Relaxed structures: W6PtAl

In W6PtAl, every Al atom was replaced by Co, Cu or Ag. Each began in the structure of W6PtAl, and the atoms and the lattice relaxed within its symmetry.

W6PtCo (Pm-3), held on the lattice of W6PtAl, spin-polarized, relaxed in PBEsol (Quantum ESPRESSO):
{"group": "Pm-3", "cell": {"a": 4.97}, "sites": [["Co", "1a", 0, 0, 0], ["Pt", "1b", 0.5, 0.5, 0.5], ["W", "6g", 0, 0.2466, 0.5]]}
